Cubic Mo12As3P from first principles

This crystal was derived from V3P (Pm-3n) by replacing 75% of the P by As in an ordered pattern, then replacing V by Mo.

How was it computed?
VASP relaxed the cell in r2SCAN, with PBE PAW potentials (P, As, Mo_sv), a 500 eV cutoff, Gaussian smearing of 0.1 eV. A copy was also relaxed with PBEsol (Quantum ESPRESSO) and the machine-learned potential PET-MAD-S 1.6.

Computing times, on virtual CPUs of a shared Intel Xeon server
Method | k-points | One run
r2SCAN (VASP) | 6×6×6 | not given
r2SCAN (GPAW) | 6×6×6 | 15 min on 8 CPUs
PBEsol (Quantum ESPRESSO) | 6×6×6 | not given
PET-MAD-S 1.6 | n/a | 1.1 s on 1 CPU
One run is the wall time to compute the 16-atom cell from scratch, at fixed geometry with those k-points, plus any analysis of its bands, orbitals and charges, which differs between methods.

The formation energy's elemental references include orthorhombic P. The density of states is a broadened average over interpolated bands, and can be 20% or more from the value at the Fermi level itself.

What does the calculation predict?
Property | Method and value
Formation energy (eV/atom) | r2SCAN gives −0.047, PBEsol gives −0.101, PET-MAD-S 1.6 gives −0.082
Volume per atom (Å³) | r2SCAN gives 14.90, PBEsol gives 14.59, PET-MAD-S 1.6 gives 14.80
Bulk modulus (GPa) | PET-MAD-S 1.6 gives 224
Density of states within 0.4 eV of E_F (states/eV per atom) | r2SCAN gives 0.60, PBEsol gives 0.63

It has no band gap in r2SCAN, and the states at the Fermi level are mainly Mo d.

What is known of its stability?
At 0 K, PET-MAD-S 1.6 finds no imaginary vibration at the zone centre.

Where are the atoms?
The crystal is cubic (Fm-3). Its primitive cell in extended XYZ format, in Å:
16
Lattice="4.9217 0 4.9217 0 4.9217 4.9217 -4.9217 0 4.9217" pbc="T T T"
As 0 0 0
As 0 0 4.922
As -2.461 2.461 7.382
P 2.461 2.461 7.382
Mo 1.236 4.895 7.382
Mo 1.236 0.027 7.382
Mo -1.236 4.895 12.304
Mo -1.236 0.027 2.461
Mo 2.461 3.686 9.816
Mo -2.461 3.686 9.87
Mo -2.461 1.236 4.895
Mo 2.461 1.236 4.949
Mo -0.027 2.461 3.686
Mo 0.027 2.461 8.608
Mo -0.027 2.461 11.079
Mo 0.027 2.461 6.157